LaCu2GeSi (I4mm)

This crystal was built from LaCo2GeSi (I4mm) by replacing Co by Cu.

How was it computed?
We optimised the atoms and lattice with plane-wave r2SCAN in our DFT code, keeping the symmetry. For comparison we relaxed it with PBEsol (our DFT code).

Computing times, on virtual CPUs of a shared AMD EPYC server
Method | k-points | One run
r2SCAN (our DFT code) | 10×10×10 | 56 s on 1 CPU
PBEsol (our DFT code) | 10×10×10 | 42 s on 1 CPU
r2SCAN+rVV10 (VASP) | 10×10×10 | not given
HSE06 (our DFT code) | 8×8×8 | 48 s on 6 CPUs
HSE12s (our DFT code) | 8×8×8 | 69 s on 6 CPUs
One run is the wall time to compute the 5-atom cell from scratch, at fixed geometry with those k-points, plus any analysis of its bands, orbitals and charges, which differs between methods.

The plasma energy is the unscreened one, from the bands' slopes on the Fermi surface, which was sampled on a fine grid of its own, and not on the k-mesh. It is not the plasmon's energy, which is shifted by transitions between bands. Among metals that have been measured, Drude fits to optical data mostly come within 10% of such values for simple and noble metals. They are up to about 40% lower for transition metals and their compounds, and lower still for strongly correlated ones. The mean over directions is a root mean square. The resistivity is only the part that phonons cause in a perfect, ordered crystal, by the Boltzmann equation with harmonic phonons and no thermal expansion. In tests, half of 74 compounds measured 1.1 to 2 times r2SCAN's value, or 1.2 to 2.1 times PBEsol's, in part from their defects. A quarter measured more, carbides often several times as much, and a few about a third less than was computed. The mean over directions is the inverse of the mean conductivity, and is near a polycrystal's value.

Where are the atoms?
data_LaCu2GeSi
_symmetry_space_group_name_H-M 'I4mm'
_symmetry_Int_Tables_number 107
_cell_length_a 4.18
_cell_length_b 4.18
_cell_length_c 10.042
_cell_angle_alpha 90
_cell_angle_beta 90
_cell_angle_gamma 90
loop_
_atom_site_label
_atom_site_fract_x
_atom_site_fract_y
_atom_site_fract_z
Si1 0 0 0.3739
Cu1 0 0.5 0.2551
Ge1 0 0 0.6218
La1 0 0 0.0005

What is known of its stability?
At 0 K, r2SCAN finds no imaginary vibration in a supercell of 320 atoms.

What does the calculation predict?
Formation energy (eV/atom): r2SCAN gives −0.608, PBEsol gives −0.617
Volume per atom (Å³): r2SCAN gives 17.54, PBEsol gives 17.06
Resistivity from phonons at 300 K (mean over directions), in μΩ cm: r2SCAN gives 14.2, PBEsol gives 13.3
Drude plasma energy (mean over directions), in eV: r2SCAN gives 4.94, PBEsol gives 4.91

It has no band gap in r2SCAN. It has none in HSE06 or HSE12s either.